Relaxed structures: Fe2Co3Ni3

Biaxial strain was applied to Fe2Co3Ni3 in the (001) plane. Positive strain is tensile. The atoms and the rest of the lattice relaxed, so that the only stress is the imposed one.

Fe2Co3Ni3 (Pmmm), +1.5% biaxial strain in the (001) plane, spin-polarized, relaxed in PBE:
{"group": "Pmmm", "cell": {"a": 3.574, "b": 3.595, "c": 7.001}, "sites": [["Co", "1e", 0, 0.5, 0], ["Co", "2t", 0.5, 0.5, 0.2483], ["Fe", "2q", 0, 0, 0.2476], ["Ni", "1b", 0.5, 0, 0], ["Ni", "1d", 0.5, 0, 0.5], ["Ni", "1g", 0, 0.5, 0.5]]}

Fe2Co3Ni3 (Pmmm), +3% biaxial strain in the (001) plane, spin-polarized, relaxed in PBE:
{"group": "Pmmm", "cell": {"a": 3.627, "b": 3.648, "c": 6.879}, "sites": [["Co", "1e", 0, 0.5, 0], ["Co", "2t", 0.5, 0.5, 0.248], ["Fe", "2q", 0, 0, 0.2474], ["Ni", "1b", 0.5, 0, 0], ["Ni", "1d", 0.5, 0, 0.5], ["Ni", "1g", 0, 0.5, 0.5]]}

Fe2Co3Ni3 (Pmmm), +4.5% biaxial strain in the (001) plane, spin-polarized, relaxed in PBE:
{"group": "Pmmm", "cell": {"a": 3.679, "b": 3.701, "c": 6.751}, "sites": [["Co", "1e", 0, 0.5, 0], ["Co", "2t", 0.5, 0.5, 0.2478], ["Fe", "2q", 0, 0, 0.2472], ["Ni", "1b", 0.5, 0, 0], ["Ni", "1d", 0.5, 0, 0.5], ["Ni", "1g", 0, 0.5, 0.5]]}

Fe2Co3Ni3 (Pmmm), +4.5% biaxial strain in the (001) plane, other dimensions held, spin-polarized, relaxed in PBE:
{"group": "Pmmm", "cell": {"a": 3.679, "b": 3.701, "c": 7.121}, "sites": [["Co", "1e", 0, 0.5, 0], ["Co", "2t", 0.5, 0.5, 0.2476], ["Fe", "2q", 0, 0, 0.247], ["Ni", "1b", 0.5, 0, 0], ["Ni", "1d", 0.5, 0, 0.5], ["Ni", "1g", 0, 0.5, 0.5]]}
